Monoclinic Pb2Cd2BeSe5 from first principles

This crystal was modelled from Pb2Cd2ZnSe5 (Cm; itself made from CdSe by substitution) by replacing Zn by Be.

Method
HSE06: hybrid DFT (VASP), gave the structure
r2SCAN: meta-GGA DFT (VASP), relaxed for itself
MACE-MPA-0: machine-learned potential, relaxed for itself

Computing times, on virtual CPUs of a shared Intel Xeon server
Method | k-points | One run
HSE06 (VASP) | 3×3×3 | 6.2 min on 16 CPUs
r2SCAN (VASP) | 6×6×6 | 4.4 min on 8 CPUs
MACE-MPA-0 | n/a | under 1 s on 1 CPU
One run is the wall time to compute the 10-atom cell from scratch, at fixed geometry with those k-points, plus any analysis of its bands, orbitals and charges, which differs between methods. Semilocal runs correct the energies, forces and stresses of HSE06 (VASP) for a coarse k-mesh, and a single run's time leaves them out.

A machine-learned potential finds that this structure, once disturbed, distorts and gains at least 27 meV per atom. Spin-orbit coupling is left out of the properties listed below, though the crystal holds Pb. The HSE06 k-mesh is coarse, which can put its gap about 0.1 eV off.

Structure
The crystal is monoclinic (Cm). Its primitive cell in POSCAR format:
Pb2Cd2BeSe5
1.0
0 -4.1448 0
-6.6281 2.0724 0.1988
-1.5769 2.0724 -10.4475
Be Se Cd Pb
1 5 2 2
Direct
0.4008 0.2062 0.5955
0.7839 0.6447 0.9231
0.9726 0.2532 0.6919
0.2221 0.8862 0.558
0.4035 0.4019 0.405
0.5855 0.9891 0.1818
0.1927 0.6178 0.7677
0.6119 0.8005 0.4234
0.0113 0.0399 0.9827
0.8157 0.4103 0.221

Properties
Property | HSE06 | r2SCAN | MACE-MPA-0
Band gap (eV) | 1.74 | 1.33 | n/a
Formation energy (eV/atom) | −0.602 | −0.630 | −0.531
Volume per atom (Å³) | 28.83 | 28.70 | 29.48
Harmonic-mean electron mass (m_e) | n/a | 0.831 | n/a
Harmonic-mean hole mass (m_e) | n/a | 0.40 | n/a

In HSE06 the gap is indirect.

Stability
At 0 K, MACE-MPA-0 finds almost no stiffness against one strain.